Relaxed structures: CoCu

In CoCu, every Co atom was replaced by Al, Ni, Ru or Ir. Each began in the structure of CoCu, and the atoms and the lattice relaxed within its symmetry.

AlCu (Cmmm), unstable to distortion according to a learned potential, relaxed in PBEsol (VASP):
{"group": "Cmmm", "cell": {"a": 2.8, "b": 4.641, "c": 4.14}, "sites": [["Al", "2a", 0, 0, 0], ["Cu", "2c", 0, 0.5, 0.5]]}
